Relaxed structures: TiSe2

In a sheet of TiSe2, a fraction x of the Ti atoms was replaced by Zr. Every composition used one cell of 9 atoms with 3 of these sites, and the atoms and the in-plane lattice relaxed.

A sheet of ZrTi2Se6, relaxed in PBE (Quantum ESPRESSO):
9
Lattice="0 6.284 0 -5.4421 -3.142 0 0 0 16.1807" pbc="T T F"
Se -3.558 -2.054 6.529
Se -1.885 1.088 6.529
Se 0 4.108 6.529
Ti -3.628 0 8.09
Zr 0 0 8.09
Ti -1.814 3.142 8.09
Se -1.885 -1.088 9.651
Se -3.558 2.054 9.651
Se 0 2.176 9.651

A sheet of Zr2TiSe6, relaxed in PBE (Quantum ESPRESSO):
9
Lattice="0 6.444 0 -5.5807 -3.222 0 0 0 16.2278" pbc="T T F"
Se -1.86 1.153 6.546
Se -3.652 4.257 6.546
Se -0.068 4.257 6.546
Zr -3.72 0 8.114
Zr 0 0 8.114
Ti -1.86 3.222 8.114
Se -3.652 2.187 9.682
Se -0.068 2.187 9.682
Se -1.86 5.291 9.682
